Relaxed structures: Sc4PtAu3

One point defect at a time was put into Sc4PtAu3: Sc vacancy (next to 8 Au); Au vacancy (8-fold site). The perfect cell has 32 atoms. Its lattice was held, and the atoms relaxed.

Sc4PtAu3 (Pmmm), relaxed in r2SCAN+rVV10:
{"group": "Pmmm", "cell": {"a": 3.354, "b": 4.729, "c": 9.442}, "sites": [["Au", "1h", 0.5, 0.5, 0.5], ["Au", "2s", 0.5, 0, 0.2519], ["Pt", "1f", 0.5, 0.5, 0], ["Sc", "1a", 0, 0, 0], ["Sc", "1c", 0, 0, 0.5], ["Sc", "2r", 0, 0.5, 0.2413]]}

A neutral Sc vacancy (next to 8 Au) in Sc4PtAu3 (Pmmm), 32-atom cell, relaxed in r2SCAN:
{"group": "Fmmm", "cell": {"a": 9.499, "b": 13.466, "c": 18.962}, "sites": [["Au", "16m", 0, 0.1208, 0.3599], ["Au", "16m", 0, 0.1327, 0.1189], ["Au", "16o", 0.2064, 0.1452, 0], ["Pt", "16k", 0.25, 0.1174, 0.25], ["Sc", "4a", 0, 0, 0], ["Sc", "8c", 0, 0.25, 0.25], ["Sc", "8h", 0, 0.1941, 0.5], ["Sc", "8i", 0, 0, 0.2379], ["Sc", "16j", 0.25, 0.25, 0.1317], ["Sc", "16n", 0.2392, 0, 0.3822]]}

A neutral Sc vacancy (next to 8 Au) in Sc4PtAu3 (Pmmm), 32-atom cell, relaxed in PBEsol:
{"group": "Fmmm", "cell": {"a": 9.422, "b": 13.353, "c": 18.819}, "sites": [["Au", "16m", 0, 0.1198, 0.3595], ["Au", "16m", 0, 0.134, 0.1184], ["Au", "16o", 0.2062, 0.1456, 0], ["Pt", "16k", 0.25, 0.1168, 0.25], ["Sc", "4a", 0, 0, 0], ["Sc", "8c", 0, 0.25, 0.25], ["Sc", "8h", 0, 0.1936, 0.5], ["Sc", "8i", 0, 0, 0.2371], ["Sc", "16j", 0.25, 0.25, 0.1319], ["Sc", "16n", 0.2402, 0, 0.3827]]}

A neutral Sc vacancy (next to 8 Au) in Sc4PtAu3 (Pmmm), 32-atom cell, relaxed in r2SCAN+rVV10:
{"group": "Fmmm", "cell": {"a": 9.459, "b": 13.415, "c": 18.884}, "sites": [["Au", "16m", 0, 0.1199, 0.3595], ["Au", "16m", 0, 0.1332, 0.119], ["Au", "16o", 0.2047, 0.1461, 0], ["Pt", "16k", 0.25, 0.1174, 0.25], ["Sc", "4a", 0, 0, 0], ["Sc", "8c", 0, 0.25, 0.25], ["Sc", "8h", 0, 0.19, 0.5], ["Sc", "8i", 0, 0, 0.2372], ["Sc", "16j", 0.25, 0.25, 0.1316], ["Sc", "16n", 0.2392, 0, 0.3831]]}

A neutral Au vacancy (8-fold site) in Sc4PtAu3 (Pmmm), 32-atom cell, relaxed in r2SCAN:
{"group": "Fmm2", "cell": {"a": 9.499, "b": 13.466, "c": 18.962}, "sites": [["Au", "4a", 0, 0, 0.5098], ["Au", "4a", 0, 0, 0.749], ["Au", "4a", 0, 0, 0.9873], ["Au", "8b", 0.25, 0.25, 0.3793], ["Au", "8c", 0, 0.2402, 0.2503], ["Au", "8c", 0, 0.25, 0.9986], ["Au", "8d", 0.2474, 0, 0.3699], ["Pt", "8b", 0.25, 0.25, 0.1226], ["Pt", "8d", 0.2498, 0, 0.63], ["Sc", "8c", 0, 0.119, 0.1256], ["Sc", "8c", 0, 0.1212, 0.3748], ["Sc", "8c", 0, 0.128, 0.8718], ["Sc", "8c", 0, 0.1302, 0.627], ["Sc", "16e", 0.2456, 0.1234, 0.2458], ["Sc", "16e", 0.2488, 0.1237, 0.005]]}

A neutral Au vacancy (8-fold site) in Sc4PtAu3 (Pmmm), 32-atom cell, relaxed in PBEsol:
{"group": "Fmm2", "cell": {"a": 9.422, "b": 13.353, "c": 18.819}, "sites": [["Au", "4a", 0, 0, 0.5072], ["Au", "4a", 0, 0, 0.7488], ["Au", "4a", 0, 0, 0.9896], ["Au", "8b", 0.25, 0.25, 0.3779], ["Au", "8c", 0, 0.244, 0.2501], ["Au", "8c", 0, 0.25, 0.9982], ["Au", "8d", 0.2491, 0, 0.3722], ["Pt", "8b", 0.25, 0.25, 0.1244], ["Pt", "8d", 0.2488, 0, 0.6284], ["Sc", "8c", 0, 0.1194, 0.1258], ["Sc", "8c", 0, 0.1214, 0.3743], ["Sc", "8c", 0, 0.1276, 0.8721], ["Sc", "8c", 0, 0.1297, 0.6264], ["Sc", "16e", 0.2451, 0.1232, 0.2459], ["Sc", "16e", 0.249, 0.1243, 0.0051]]}

A neutral Au vacancy (8-fold site) in Sc4PtAu3 (Pmmm), 32-atom cell, relaxed in r2SCAN+rVV10:
{"group": "Fmm2", "cell": {"a": 9.459, "b": 13.415, "c": 18.884}, "sites": [["Au", "4a", 0, 0, 0.5096], ["Au", "4a", 0, 0, 0.749], ["Au", "4a", 0, 0, 0.9874], ["Au", "8b", 0.25, 0.25, 0.3791], ["Au", "8c", 0, 0.2409, 0.2501], ["Au", "8c", 0, 0.25, 0.9987], ["Au", "8d", 0.2483, 0, 0.3704], ["Pt", "8b", 0.25, 0.25, 0.1229], ["Pt", "8d", 0.2487, 0, 0.6296], ["Sc", "8c", 0, 0.1188, 0.1256], ["Sc", "8c", 0, 0.1209, 0.3747], ["Sc", "8c", 0, 0.1282, 0.8717], ["Sc", "8c", 0, 0.1302, 0.627], ["Sc", "16e", 0.2452, 0.1233, 0.246], ["Sc", "16e", 0.2489, 0.1237, 0.0049]]}
